Relaxed structures from a DFT study of interstitial Ru in AlN (P63mc)

They can include metastable forms and reference structures, such as a clean host or a free molecule. Learned potentials proposed many of the starting structures, and made any amorphous part.

A periodic cell (Al32N32Ru), relaxed in r2SCAN:
65
Lattice="7.7677 2.6908 -4.9791 -1.5535 8.0724 -4.9791 7.7677 2.6908 4.9791" pbc="T T T"
N 4.695 9.93 -8.043
N 7.731 9.878 -8.012
Al 6.189 8.988 -7.416
Al 3.098 7.316 -5.795
N 3.087 9.125 -5.703
N 4.697 6.25 -5.648
N 7.743 6.276 -5.54
N 6.159 8.957 -5.524
N 9.214 8.943 -5.385
N 10.876 11.762 -5.367
Al 10.866 9.886 -5.271
Al 7.747 4.493 -4.955
Al 4.621 9.874 -4.959
Al 0.006 7.179 -4.936
Al 6.173 7.162 -4.938
Al 9.281 7.151 -4.936
Al 7.68 9.869 -4.911
Al 12.462 12.598 -4.932
Ru 3.102 5.877 -4.036
N 10.868 4.443 -3.108
N 7.761 4.503 -3.06
N 9.306 7.142 -3.063
N 12.416 7.131 -3.067
N 4.63 9.873 -3.052
N 1.534 4.535 -3.035
N 4.651 4.512 -3.037
N 6.224 7.193 -3.03
N 7.703 9.897 -3.037
N 14.002 9.898 -3.039
N 10.859 9.903 -2.867
Al 9.247 8.942 -2.59
Al 12.469 8.932 -2.594
Al 10.857 11.795 -2.649
Al -0.003 3.612 -2.454
Al 6.218 3.626 -2.459
Al 9.306 3.593 -2.474
Al 10.857 6.226 -2.542
Al 7.761 6.276 -2.46
Al 3.08 3.61 -2.438
Al 6.18 8.98 -2.444
Al 3.086 9.056 -2.352
Al 1.456 6.345 -2.299
Al 4.729 6.338 -2.301
N 3.093 7.269 -2.255
N 10.851 6.115 -0.712
N 9.257 8.961 -0.662
N 1.533 0.902 -0.561
N 3.082 3.609 -0.552
N 6.215 3.592 -0.564
N 9.281 3.558 -0.574
N 7.776 6.271 -0.568
N 13.982 6.286 -0.584
N 6.21 8.974 -0.553
N 4.742 6.248 -0.408
Al 9.371 7.111 -0.079
Al 12.359 7.089 -0.084
Al 3.092 1.791 -0.007
Al 4.664 4.454 0.036
Al 7.752 4.489 0.025
Al 10.809 4.457 0.031
Al 6.265 7.198 0.066
N 7.747 4.511 1.922
N 10.791 4.54 1.908
Al 6.213 3.591 2.508
Al 9.284 3.606 2.531

A periodic cell (Al32N32Ru, charge -1, atomic moments summing to 0.9 μB), relaxed in r2SCAN:
65
Lattice="7.7677 2.6908 -4.9791 -1.5535 8.0724 -4.9791 7.7677 2.6908 4.9791" pbc="T T T"
Al 6.252 8.864 -8.431
N 4.609 9.98 -8.317
Al 3.227 9.029 -7.403
Ru 5.829 9.827 -6.485
N 4.671 6.318 -5.564
N 7.732 6.334 -5.605
N 9.308 9.006 -5.565
N 10.824 11.655 -5.573
N 2.967 8.964 -5.473
Al 12.364 12.634 -5.207
Al 4.646 4.526 -4.986
Al 7.747 4.538 -5.012
Al 3.097 7.179 -4.959
Al 9.288 7.218 -4.995
Al 10.864 9.897 -4.96
Al 6.203 7.151 -4.87
Al 7.804 9.913 -4.866
N 6.223 8.944 -4.685
Al 4.46 9.842 -4.743
N 0.108 7.177 -3.305
N 1.556 4.485 -3.077
N 4.636 4.506 -3.093
N 7.769 4.557 -3.148
N 3.094 7.181 -3.071
N 9.329 7.217 -3.105
N 12.381 7.211 -3.071
N 10.923 9.925 -3.07
N 10.774 4.486 -3.041
N 6.207 7.082 -2.903
N 4.531 9.926 -2.871
N 7.876 9.94 -2.918
Al 6.225 8.982 -2.745
Al 6.23 3.653 -2.564
Al 9.187 3.491 -2.455
Al 3.113 3.601 -2.471
Al 1.522 6.288 -2.503
Al 4.605 6.263 -2.477
Al 7.825 6.277 -2.496
Al 10.85 6.278 -2.48
Al 2.985 8.96 -2.451
Al 9.403 8.991 -2.486
Al 12.463 9.027 -2.502
N 1.506 0.971 -0.627
N 3.062 3.604 -0.576
N 6.151 3.621 -0.556
N 7.841 6.23 -0.631
N 4.58 6.257 -0.615
N 10.892 6.3 -0.586
N 13.964 6.383 -0.631
N 9.386 8.928 -0.623
N 9.373 3.635 -0.523
N 6.227 8.954 -0.512
Al 6.218 7.042 -0.245
Al 7.863 9.925 -0.21
Al 4.6 4.5 0.018
Al 7.772 4.452 -0.001
Al 10.899 4.525 0.044
Al 9.335 7.167 0.003
Al 3.011 1.821 0.051
N 6.234 7.024 1.658
N 7.773 4.484 1.891
N 10.933 4.522 1.933
Al 7.753 6.293 2.446
Al 6.183 3.672 2.488
Al 9.362 3.66 2.489

A periodic cell (Al32N32Ru, charge -1, atomic moments summing to 0.9 μB), relaxed in r2SCAN:
65
Lattice="7.7677 2.6908 -4.9791 -1.5535 8.0724 -4.9791 7.7677 2.6908 4.9791" pbc="T T T"
N 7.79 9.832 -8.037
Al 6.28 8.925 -7.361
Al 3.065 8.901 -7.34
N 4.717 9.814 -7.191
N 10.861 11.598 -5.747
N 4.667 6.248 -5.57
N 7.799 6.204 -5.56
N 9.382 8.944 -5.567
N 3.02 8.898 -5.41
N 6.352 8.884 -5.393
Al 4.684 9.827 -5.256
Al 3.111 7.109 -4.954
Al 6.249 7.07 -4.979
Al 9.32 7.154 -4.977
Al 7.872 9.878 -4.972
Al 10.915 9.906 -4.965
Al 7.701 4.377 -4.934
N 1.57 4.463 -3.067
N 10.843 4.501 -3.099
N 3.122 7.11 -3.087
N 6.239 7.061 -3.116
N 9.307 7.185 -3.089
N 12.369 7.199 -3.106
N 10.884 9.846 -3.055
N 7.862 9.888 -3.108
N 14.011 9.858 -3.068
N 4.683 4.49 -3.006
N 7.818 4.495 -3.015
N 4.714 9.818 -2.967
Al 6.37 8.865 -2.752
Al 3.051 8.92 -2.652
Al 0.031 3.556 -2.468
Al 3.126 3.561 -2.47
Al 9.346 3.571 -2.464
Al 1.584 6.242 -2.473
Al 4.677 6.272 -2.466
Al 7.803 6.267 -2.461
Al 10.848 6.282 -2.497
Al 9.349 8.953 -2.467
Al 12.436 8.969 -2.482
Al 6.311 3.659 -2.282
Al 4.863 9.745 -0.935
N 13.959 6.339 -0.817
N 6.431 8.824 -0.845
N 1.509 0.845 -0.555
N 3.111 3.573 -0.577
N 9.387 3.587 -0.575
N 4.683 6.302 -0.574
N 7.79 6.257 -0.572
N 10.808 6.305 -0.63
N 9.337 8.947 -0.575
N 6.242 3.672 -0.388
Al 3.045 1.781 0.008
Al 4.628 4.518 0.01
Al 7.857 4.498 0.039
Al 10.981 4.524 0.034
Al 12.402 7.116 -0.022
Al 6.248 7.169 -0.006
Al 9.31 7.17 0.013
Al 7.765 9.821 0.004
Ru 13.302 5.033 0.919
N 7.809 4.489 1.896
N 10.819 4.456 1.989
Al 6.2 3.648 2.292
Al 9.298 3.561 2.534

A periodic cell (Al32N32Ru, charge -2), relaxed in r2SCAN:
65
Lattice="7.7677 2.6908 -4.9791 -1.5535 8.0724 -4.9791 7.7677 2.6908 4.9791" pbc="T T T"
N 4.708 9.851 -8.012
Al 6.287 8.911 -7.411
Al 3.144 9.015 -7.432
Ru 8.505 8.941 -6.524
N 4.775 6.197 -5.596
N 3.083 9.048 -5.577
N 7.773 6.21 -5.457
N 10.883 11.618 -5.514
N 6.083 8.96 -5.386
Al 3.275 7.234 -5.241
Al 4.707 4.449 -4.94
Al 7.782 4.434 -4.896
Al 9.314 7.141 -4.864
Al 6.248 7.161 -4.92
Al 4.59 9.893 -4.883
Al 10.894 9.861 -4.859
Al 12.439 12.525 -4.931
Al 7.659 9.994 -4.761
N 9.346 8.975 -4.636
Al 1.77 6.27 -3.436
N -0.048 7.149 -3.355
N 3.349 7.241 -3.356
N 1.655 4.341 -3.321
N 12.428 7.135 -3.078
N 13.955 9.829 -3.11
N 7.81 4.388 -3.003
N 10.878 4.399 -3.039
N 4.696 4.458 -3.037
N 6.256 7.136 -3.032
N 4.605 9.889 -3
N 9.343 7.033 -2.892
N 7.664 9.936 -2.851
N 10.986 9.904 -2.869
Al 9.335 8.947 -2.721
Al 3.109 3.594 -2.468
Al 7.764 6.181 -2.456
Al 10.929 6.18 -2.466
Al 4.673 6.264 -2.495
Al 3.086 8.87 -2.456
Al 6.142 8.939 -2.475
Al 12.5 8.908 -2.477
Al 9.386 3.397 -2.371
Al 6.25 3.551 -2.427
Al 0.063 3.791 -2.414
N 1.553 0.931 -0.582
N 10.985 6.214 -0.607
N 4.626 6.268 -0.586
N 7.703 6.267 -0.596
N 6.151 8.918 -0.614
N 3.092 3.568 -0.548
N 6.202 3.601 -0.529
N 14.009 6.235 -0.532
N 9.393 8.941 -0.504
N 9.272 3.708 -0.434
Al 9.355 7.035 -0.208
Al 7.715 9.863 -0.212
Al 3.084 1.769 0.05
Al 4.633 4.479 0.016
Al 6.19 7.166 0.007
Al 7.719 4.548 0.106
Al 10.892 4.47 0.061
N 10.906 4.476 1.943
N 7.736 4.574 1.989
Al 9.294 3.681 2.537
Al 6.23 3.602 2.555

A periodic cell (Al32N32Ru, charge -3, atomic moments summing to 0.4 μB), relaxed in r2SCAN:
65
Lattice="7.7677 2.6908 -4.9791 -1.5535 8.0724 -4.9791 7.7677 2.6908 4.9791" pbc="T T T"
Al 6.365 8.874 -8.469
N 4.687 9.93 -8.441
Al 3.347 9.037 -7.336
Ru 5.737 9.659 -6.557
N 7.72 6.343 -5.589
N 10.817 11.66 -5.605
N 4.666 6.306 -5.523
N 9.314 9.005 -5.54
N 2.894 8.945 -5.363
Al 12.391 12.617 -5.275
Al 4.669 4.509 -4.953
Al 7.729 4.525 -5.003
Al 9.282 7.219 -4.99
Al 7.726 9.914 -4.977
Al 10.86 9.925 -4.96
Al 3.078 7.168 -4.931
Al 6.184 7.183 -4.874
Al 4.419 9.919 -4.776
N 6.147 8.969 -4.653
N 0.213 7.195 -3.503
N 1.574 4.483 -3.063
N 4.679 4.461 -3.053
N 7.757 4.528 -3.14
N 9.321 7.201 -3.112
N 10.919 9.94 -3.081
N 10.722 4.487 -2.99
N 3.096 7.15 -3.047
N 12.342 7.268 -3.015
N 6.21 7.066 -2.906
N 7.867 9.938 -2.925
N 4.498 9.957 -2.868
Al 6.204 8.985 -2.744
Al 6.279 3.536 -2.465
Al 4.612 6.234 -2.478
Al 7.827 6.247 -2.508
Al 1.48 6.302 -2.494
Al 2.959 8.958 -2.484
Al 9.413 8.987 -2.538
Al 12.482 9.122 -2.469
Al 9.096 3.353 -2.403
Al 3.141 3.588 -2.439
Al 10.838 6.279 -2.443
N 1.487 0.999 -0.668
N 13.96 6.388 -0.657
N 9.425 8.897 -0.688
N 7.866 6.246 -0.649
N 4.561 6.281 -0.625
N 10.906 6.299 -0.552
N 6.255 8.934 -0.621
N 3.063 3.607 -0.542
N 6.13 3.733 -0.403
N 9.367 3.684 -0.439
Al 7.893 9.928 -0.363
Al 6.223 7.035 -0.292
Al 7.768 4.497 0.042
Al 9.35 7.172 0.006
Al 2.959 1.811 0.109
Al 10.923 4.525 0.076
Al 4.572 4.56 0.082
N 6.265 6.995 1.586
N 7.788 4.513 1.923
N 10.992 4.518 1.965
Al 6.167 3.708 2.465
Al 9.385 3.675 2.453
Al 7.754 6.315 2.46

A periodic cell (Al32N32Ru, charge -1, atomic moments summing to 0.9 μB), relaxed in r2SCAN:
65
Lattice="7.7677 2.6908 -4.9791 -1.5535 8.0724 -4.9791 7.7677 2.6908 4.9791" pbc="T T T"
N 7.734 9.867 -8.245
N 4.695 9.87 -7.998
Al 3.134 9.003 -7.426
Al 6.287 8.979 -7.412
Ru 9.232 9.56 -6.535
N 4.71 6.237 -5.557
N 3.072 9.006 -5.561
N 7.772 6.279 -5.531
N 6.137 8.977 -5.49
N 10.909 11.701 -5.455
Al 3.171 7.205 -5.139
Al 4.671 4.463 -4.94
Al 7.761 4.481 -4.936
Al 9.303 7.125 -4.857
Al 6.211 7.179 -4.944
Al 4.591 9.866 -4.91
Al 12.438 12.581 -4.905
Al 7.633 9.929 -4.816
Al 10.937 9.908 -4.821
N 9.301 8.929 -4.665
Al 1.541 6 -3.523
N 1.55 4.183 -3.383
N 3.114 7.146 -3.245
N 10.859 4.479 -3.088
N 6.167 7.153 -3.06
N 12.42 7.174 -3.074
N 7.766 4.427 -3.046
N 4.642 4.464 -3.039
N 4.563 9.832 -3.019
N 14.012 9.877 -3.043
N 9.297 7.046 -2.869
N 7.636 9.905 -2.893
N 10.963 9.898 -2.89
Al 9.3 8.952 -2.722
Al 0.021 3.593 -2.473
Al 3.073 3.57 -2.491
Al 7.683 6.204 -2.478
Al 10.921 6.221 -2.484
Al 4.581 6.265 -2.458
Al 9.372 3.516 -2.417
Al 6.212 3.572 -2.438
Al 2.996 8.869 -2.411
Al 6.112 8.938 -2.444
Al 12.489 8.947 -2.45
N 1.536 0.95 -0.598
N 3.066 3.592 -0.574
N 7.641 6.233 -0.624
N 10.97 6.21 -0.626
N 6.151 8.947 -0.572
N 6.165 3.575 -0.542
N 9.241 3.685 -0.463
N 4.653 6.284 -0.54
N 13.992 6.279 -0.545
N 9.312 8.899 -0.496
Al 9.309 6.951 -0.315
Al 7.687 9.91 -0.17
Al 3.082 1.793 0.02
Al 4.622 4.491 0.014
Al 6.195 7.182 0.037
Al 7.677 4.509 0.074
Al 10.874 4.463 0.061
N 10.884 4.452 1.948
N 7.691 4.478 1.959
Al 6.175 3.552 2.541
Al 9.28 3.637 2.512

A periodic cell (Al32N32Ru, charge +1, atomic moments summing to 0.9 μB), relaxed in r2SCAN:
65
Lattice="7.7677 2.6908 -4.9791 -1.5535 8.0724 -4.9791 7.7677 2.6908 4.9791" pbc="T T T"
N 7.798 9.822 -8.036
N 4.658 9.864 -8.015
Al 3.123 8.971 -7.453
Al 6.225 8.96 -7.458
N 3.112 8.951 -5.569
N 10.858 11.66 -5.576
N 4.698 6.284 -5.547
N 7.797 6.253 -5.545
N 6.222 8.96 -5.545
N 9.356 8.951 -5.543
Al 7.778 4.435 -5.018
Al 4.676 4.492 -4.97
Al 9.378 7.138 -5.021
Al 3.156 7.182 -4.951
Al 6.253 7.172 -4.968
Al 7.787 9.828 -4.97
Al 4.646 9.871 -5.021
Al 10.921 9.876 -5.018
Al -0.01 7.198 -4.929
Al 12.35 12.599 -4.926
N 7.792 4.351 -3.128
N 4.686 4.476 -3.078
N 10.864 4.454 -3.074
N 9.434 7.107 -3.146
N 3.138 7.166 -3.055
N 12.446 7.195 -3.073
N 4.556 9.923 -3.134
N 10.998 9.906 -3.127
N 14.032 9.858 -3.056
N 1.592 4.46 -3.045
N 6.25 7.17 -3.037
N 7.787 9.833 -3.039
Al 7.867 6.068 -2.615
Al 9.548 8.984 -2.613
Al 9.35 3.527 -2.469
Al 0.035 3.566 -2.474
Al 3.151 3.558 -2.484
Al 6.218 3.567 -2.475
Al 10.938 6.238 -2.48
Al 1.587 6.254 -2.473
Al 4.686 6.253 -2.467
Al 3.077 8.96 -2.483
Al 12.492 8.97 -2.469
Al 6.013 9.082 -2.532
Ru 7.772 8.068 -1.627
N 1.578 0.881 -0.588
N 9.332 3.546 -0.569
N 3.158 3.555 -0.603
N 6.229 3.587 -0.591
N 7.814 6.186 -0.576
N 4.684 6.26 -0.588
N 10.912 6.254 -0.581
N 13.97 6.287 -0.597
N 9.421 8.97 -0.575
N 6.07 9.049 -0.532
Al 3.121 1.776 0.007
Al 7.783 4.434 0.027
Al 4.68 4.477 0.007
Al 10.873 4.462 0.008
Al 9.397 7.127 0.061
Al 6.187 7.168 0.051
N 7.788 4.458 1.924
N 10.892 4.461 1.9
Al 6.204 3.614 2.495
Al 9.353 3.574 2.512

A periodic cell (Al32N32Ru, charge +3, atomic moments summing to 0.9 μB), relaxed in r2SCAN:
65
Lattice="7.7677 2.6908 -4.9791 -1.5535 8.0724 -4.9791 7.7677 2.6908 4.9791" pbc="T T T"
N 4.638 9.83 -8.033
N 7.731 9.857 -8.049
Al 3.1 8.947 -7.41
Al 6.18 8.908 -7.423
Ru 9.295 10.55 -6.667
N 7.754 6.279 -5.551
N 10.843 11.576 -5.558
N 4.665 6.229 -5.526
N 6.191 8.929 -5.539
N 3.096 8.968 -5.513
N 9.308 9.003 -5.363
Al 7.699 4.489 -5.001
Al 3.171 7.188 -5.032
Al 4.668 9.866 -4.993
Al 4.638 4.444 -4.942
Al 6.197 7.143 -4.943
Al 9.298 7.145 -4.931
Al 12.412 12.53 -4.94
Al 7.659 9.782 -4.809
Al 10.956 9.779 -4.803
Al 1.535 6.103 -3.291
N 1.538 4.33 -3.142
N 7.627 4.514 -3.116
N 12.418 7.123 -3.055
N 3.094 7.17 -3.063
N 13.976 9.826 -3.052
N 4.75 9.898 -3.101
N 10.849 4.371 -3.009
N 4.595 4.456 -3.048
N 9.3 7.137 -3.011
N 6.157 7.168 -3.048
N 7.767 9.829 -2.94
N 10.878 9.823 -2.935
Al 9.095 3.662 -2.585
Al 3.282 9.043 -2.584
Al 6.136 3.561 -2.478
Al 10.877 6.238 -2.464
Al 7.697 6.274 -2.486
Al 3.082 3.543 -2.432
Al 4.647 6.225 -2.428
Al 6.206 8.928 -2.43
Al 9.32 8.919 -2.404
Al 12.452 8.906 -2.436
N 9.318 3.516 -0.574
N 6.195 3.558 -0.592
N 7.726 6.204 -0.606
N 10.886 6.208 -0.59
N 13.945 6.23 -0.577
N 1.512 0.9 -0.543
N 3.075 3.556 -0.529
N 4.654 6.23 -0.54
N 6.172 8.921 -0.544
N 9.303 8.91 -0.375
Al 9.3 6.983 -0.071
Al 7.668 9.887 -0.054
Al 3.078 1.759 0.016
Al 4.649 4.437 0.032
Al 7.714 4.442 0.027
Al 6.205 7.121 0.037
Al 10.869 4.491 0.103
N 7.766 4.454 1.916
N 10.869 4.438 1.961
Al 6.22 3.586 2.512
Al 9.303 3.577 2.539
Al 7.751 6.242 2.515

A periodic cell (Al78N78Ru, charge +2), relaxed in r2SCAN:
157
Lattice="10.8748 2.6908 4.9791 6.2141 5.3816 -9.9581 -1.5535 8.0724 9.9581" pbc="T T T"
Al 7.773 6.271 -7.458
N 4.667 6.278 -5.547
N 7.767 6.258 -5.534
N 10.871 6.281 -5.55
Al 4.657 4.476 -4.976
Al 6.215 7.173 -4.993
Al 9.322 7.173 -4.995
Al 12.435 7.176 -4.98
N 7.764 4.32 -3.144
N 4.663 4.483 -3.072
N 9.308 7.181 -3.05
N 12.424 7.184 -3.076
N 15.533 7.177 -3.077
N 7.762 9.85 -3.051
N 11.016 9.945 -3.145
N 14.021 9.867 -3.078
N 6.221 7.182 -3.049
Al 7.766 6.013 -2.622
Al 5.977 9.103 -2.625
Al 9.549 9.1 -2.623
Al 6.18 3.528 -2.489
Al 3.101 3.582 -2.482
Al 4.631 6.264 -2.464
Al 10.9 6.266 -2.465
Al 13.984 6.277 -2.488
Al 12.495 8.972 -2.488
Al 15.555 8.965 -2.479
Ru 7.766 8.07 -1.757
N 1.551 0.9 -0.581
N 3.101 3.584 -0.581
N 6.207 3.585 -0.593
N 4.64 6.268 -0.577
N 7.766 6.252 -0.613
N 10.891 6.269 -0.579
N 13.981 6.278 -0.589
N 6.186 8.982 -0.616
N 9.343 8.98 -0.612
N 12.432 8.969 -0.592
N 4.654 11.665 -0.593
N 7.76 11.677 -0.577
N 10.863 11.664 -0.6
N 13.956 11.656 -0.604
Al 3.102 1.793 0.015
Al 1.554 4.484 0.018
Al 4.649 4.47 0.014
Al 7.764 4.453 0.003
Al 10.882 4.471 0.01
Al 3.086 7.178 0.008
Al 12.443 7.175 0.012
Al 4.624 9.882 0
Al 10.902 9.885 0.004
Al 13.983 9.871 0.002
Al 6.2 12.57 0.012
Al 9.321 12.572 0.008
Al 6.151 7.141 0.055
Al 9.382 7.139 0.061
Al 7.765 9.933 0.055
N 15.385 12.641 1.833
N 0.015 1.792 1.924
N 3.105 1.793 1.922
N 1.56 4.483 1.926
N 4.662 4.487 1.914
N 7.764 4.501 1.889
N 10.872 4.486 1.906
N 3.103 7.178 1.903
N 6.216 7.18 1.911
N 9.323 7.175 1.919
N 12.428 7.177 1.908
N 4.661 9.859 1.885
N 7.768 9.862 1.911
N 10.868 9.866 1.894
N 13.98 9.874 1.904
N 6.209 12.552 1.913
N 9.311 12.561 1.903
N 12.387 12.566 1.892
Al 3.113 3.587 2.498
Al 6.221 3.586 2.482
Al 9.314 3.605 2.496
Al 1.555 6.28 2.499
Al 4.651 6.285 2.492
Al 7.766 6.279 2.509
Al 10.885 6.272 2.51
Al 3.101 8.969 2.491
Al 6.207 8.975 2.502
Al 9.326 8.97 2.509
Al 12.422 8.967 2.496
Al 4.649 11.652 2.481
Al 7.77 11.664 2.494
Al 10.854 11.663 2.496
Al 13.907 11.667 2.489
Al 9.321 14.353 2.499
Al 12.413 14.359 2.49
N -0.015 3.594 4.426
N 3.122 3.594 4.424
N 6.24 3.582 4.375
N 9.331 3.592 4.392
N 1.552 6.271 4.408
N 4.663 6.299 4.379
N 7.774 6.279 4.399
N 10.881 6.276 4.404
N 3.1 8.966 4.387
N 6.214 8.973 4.389
N 9.329 8.962 4.398
N 12.424 8.965 4.392
N 4.641 11.641 4.374
N 7.785 11.647 4.38
N 10.873 11.656 4.392
N 13.971 11.66 4.38
N 12.428 14.35 4.389
Al 4.713 4.51 4.918
Al 6.211 12.496 4.919
Al 1.553 4.483 4.963
Al 7.784 4.484 4.983
Al 10.878 4.486 4.996
Al 3.105 7.179 4.98
Al 6.222 7.184 4.976
Al 9.33 7.172 4.992
Al 1.552 9.865 4.984
Al 4.652 9.852 4.978
Al 7.774 9.855 4.976
Al 10.877 9.866 4.989
Al 9.325 12.553 4.982
Al 12.418 12.561 4.983
Al 13.972 15.255 4.983
N -0.011 7.169 6.886
N 3.101 7.159 6.883
N 6.234 7.194 6.87
N 9.334 7.171 6.895
N 4.645 9.831 6.876
N 7.782 9.841 6.87
N 1.547 9.863 6.885
N 10.882 9.868 6.886
N 9.315 12.559 6.883
N 12.426 12.561 6.88
Al 1.544 6.302 7.494
Al 4.692 6.331 7.464
Al 7.771 6.279 7.458
Al 10.881 6.276 7.478
Al -0.005 8.972 7.477
Al 3.092 8.958 7.472
Al 6.22 8.973 7.466
Al 9.333 8.967 7.462
Al 7.799 11.606 7.466
Al 10.88 11.66 7.471
N 3.098 8.972 9.371
N 6.208 8.974 9.365
N 9.315 8.992 9.357
N 7.766 11.665 9.359
N 10.876 11.658 9.37
Al 9.269 7.205 9.895
Al 6.199 7.184 9.954
Al 4.653 9.86 9.962
Al 7.756 9.873 9.956
Al 10.871 9.869 9.961
N 4.65 9.869 11.857
N 7.738 9.896 11.853
Al 9.277 9.027 12.449

A periodic cell (Al78N78Ru, atomic moments summing to 1.8 μB), relaxed in r2SCAN:
157
Lattice="10.8748 2.6908 4.9791 6.2141 5.3816 -9.9581 -1.5535 8.0724 9.9581" pbc="T T T"
Al 7.784 6.283 -7.468
N 4.75 6.257 -5.712
N 7.769 6.283 -5.568
N 10.864 6.279 -5.581
Al 4.717 4.429 -5.016
Al 7.78 4.491 -4.978
Al 6.207 7.177 -4.97
Al 9.316 7.178 -4.981
Al 12.419 7.163 -5.01
N 7.781 4.489 -3.076
N 12.419 7.145 -3.122
N 15.544 7.139 -3.125
N 6.235 7.184 -3.067
N 9.326 7.182 -3.083
N 7.753 9.874 -3.092
N 10.83 9.891 -3.134
N 4.711 4.47 -3.043
N 13.982 9.893 -2.95
Al 12.322 8.924 -2.607
Al 15.634 8.914 -2.598
Al 3.111 3.594 -2.475
Al 6.241 3.582 -2.468
Al 7.781 6.283 -2.479
Al 10.861 6.263 -2.505
Al 13.981 6.269 -2.515
Al 6.202 8.977 -2.488
Al 9.3 8.978 -2.499
Al 4.749 6.303 -2.319
Al 13.978 9.999 -0.85
N 12.333 8.95 -0.74
N 1.567 0.902 -0.612
N 3.111 3.597 -0.576
N 6.232 3.574 -0.571
N 7.785 6.279 -0.579
N 10.845 6.252 -0.607
N 13.986 6.254 -0.632
N 6.214 8.972 -0.585
N 9.315 8.977 -0.595
N 4.685 11.679 -0.608
N 7.777 11.667 -0.605
N 10.881 11.664 -0.613
N 4.763 6.232 -0.455
Al 3.105 7.191 -0.228
Al 3.114 1.798 -0.007
Al 1.54 4.461 0.035
Al 4.681 4.458 0.044
Al 7.769 4.488 0.017
Al 10.861 4.47 0.01
Al 12.379 7.122 -0.043
Al 9.32 7.184 0.004
Al 4.678 9.895 0.024
Al 7.766 9.877 -0.01
Al 10.877 9.873 -0.004
Al 6.23 12.569 -0.015
Al 9.328 12.561 -0.013
Al 6.255 7.187 0.054
Ru 13.986 8.627 0.905
N 3.102 7.184 1.815
N 0.036 1.806 1.857
N 3.112 1.792 1.891
N 1.555 4.469 1.922
N 4.665 4.463 1.935
N 7.767 4.489 1.923
N 10.859 4.478 1.909
N 6.239 7.191 1.941
N 9.311 7.183 1.91
N 12.384 7.159 1.927
N 4.679 9.876 1.91
N 7.764 9.882 1.887
N 10.856 9.877 1.898
N 6.223 12.57 1.886
N 9.328 12.562 1.888
N 12.435 12.56 1.878
N 15.524 12.564 1.885
Al 1.568 6.294 2.436
Al 4.637 6.295 2.424
Al 3.107 8.955 2.434
Al 3.103 3.58 2.495
Al 6.218 3.588 2.511
Al 9.313 3.586 2.504
Al 7.77 6.28 2.514
Al 10.853 6.271 2.497
Al 6.222 8.986 2.492
Al 9.305 8.986 2.484
Al 4.684 11.654 2.475
Al 7.773 11.669 2.481
Al 10.882 11.666 2.486
Al 12.425 14.348 2.478
Al 9.319 14.35 2.481
Al 12.339 8.995 2.65
Al 13.981 11.726 2.577
N 13.982 9.924 2.654
N 4.643 6.29 4.34
N -0.019 3.586 4.384
N 3.091 3.581 4.385
N 6.218 3.6 4.428
N 9.311 3.589 4.422
N 1.55 6.282 4.36
N 7.769 6.279 4.43
N 10.866 6.265 4.384
N 3.109 8.969 4.358
N 6.217 8.984 4.38
N 9.299 8.989 4.379
N 4.697 11.643 4.369
N 7.771 11.668 4.382
N 10.875 11.666 4.386
N 12.416 14.361 4.371
N 12.323 8.923 4.512
N 13.983 11.786 4.477
Al 4.629 4.508 4.932
Al 3.097 7.181 4.946
Al 6.181 7.193 4.925
Al 9.343 7.202 4.949
Al 13.986 15.222 4.943
Al 1.54 4.493 4.961
Al 7.767 4.493 5.006
Al 10.894 4.485 4.951
Al 1.559 9.857 4.961
Al 4.659 9.856 4.963
Al 7.758 9.877 4.977
Al 10.835 9.883 5.024
Al 9.321 12.559 4.972
Al 12.413 12.578 5.004
N 6.168 7.215 6.816
N 9.362 7.219 6.833
N 0.004 7.183 6.863
N 3.098 7.189 6.855
N 1.555 9.879 6.865
N 4.658 9.876 6.866
N 7.763 9.87 6.878
N 10.856 9.892 6.907
N 9.315 12.553 6.872
N 12.409 12.561 6.887
Al 7.763 6.443 7.322
Al 4.643 6.292 7.442
Al 0.005 8.976 7.449
Al 1.553 6.286 7.451
Al 10.878 6.281 7.466
Al 3.106 8.98 7.455
Al 6.2 8.991 7.46
Al 9.324 8.995 7.48
Al 7.77 11.66 7.475
Al 10.87 11.673 7.484
N 7.764 6.43 9.209
N 3.112 8.974 9.359
N 6.205 8.979 9.361
N 9.319 8.984 9.373
N 7.76 11.658 9.374
N 10.865 11.669 9.379
Al 6.212 7.187 9.942
Al 9.316 7.19 9.95
Al 10.88 9.871 9.942
Al 4.662 9.865 9.966
Al 7.761 9.868 9.959
N 4.659 9.87 11.868
N 7.764 9.871 11.864
Al 9.33 8.976 12.432
